Computed properties of Ca2AlGa3Te8 (Pm)

Ca2AlGa3Te8 was derived from CaAl2Te4 (Cccm) by replacing 75% of the Al by Ga in an ordered pattern.

Our DFT code relaxed the cell in r2SCAN, with our DFT code's soft PAW datasets, plane waves to 500 eV, Gaussian smearing of 0.02 eV. That geometry also served for G0W0@r2SCAN (VASP). A copy was also relaxed with PBEsol (our DFT code).

Computing times, on virtual CPUs of a shared AMD EPYC server
Method | k-points | One run
r2SCAN (our DFT code) | 4×4×2 | 82 s on 2 CPUs
PBEsol (our DFT code) | 4×4×2 | 81 s on 1 CPU
mBJ (VASP) | 4×4×2 | not given
HSE06 (our DFT code) | 2×2×1 | 54 s on 1 CPU
G0W0@r2SCAN (VASP) | 2×2×1 | not given
evGW0@PBEsol (VASP) | 2×2×1 | not given
One run is the wall time to compute the 14-atom cell from scratch, at fixed geometry with those k-points, plus any analysis of its bands, orbitals and charges, which differs between methods.

The G0W0@r2SCAN k-mesh misses a band edge, which was reached by a step of 0.14 eV along the r2SCAN bands. Spin-orbit coupling is left out of the properties listed below, though the crystal holds Te.

The crystal is monoclinic, Pm (No. 6), with a = 6.667 Å, b = 11.527 Å, c = 6.673 Å, β = 119.1°. Its sites are Ga 1a (0.736, 0, 0.258), 1b (0.261, 1/2, 0.738), 1b (0.741, 1/2, 0.264); Al 1a (0.261, 0, 0.740); Ca 2c (0.001, 0.2502, 0.001); Te 2c (0.499, 0.1763, 0.998), 2c (0.001, 0.3239, 0.501), 1a (0.842, 0, 0.692), 1a (0.157, 0, 0.307), 1b (0.696, 1/2, 0.845), 1b (0.306, 1/2, 0.157).

Property | r2SCAN | G0W0@r2SCAN | PBEsol
Band gap (eV) | 0.83 | 1.48 | 0.35
Formation energy (eV/atom) | −0.845 | n/a | −0.690
Volume per atom (Å³) | 32.00 | n/a | 30.22
Bulk modulus (GPa) | n/a | n/a | 30
Harmonic-mean electron mass (m_e) | 0.268 | n/a | 0.224
Harmonic-mean hole mass (m_e) | 0.46 | n/a | 0.41

In r2SCAN the gap is indirect; the valence edge is mainly Te p; the conduction edge is mainly Te p and Ga s. The self-consistent evGW0@PBEsol in the program VASP gives a band gap of 1.40 eV.

At 0 K, r2SCAN finds no imaginary vibration at the zone centre.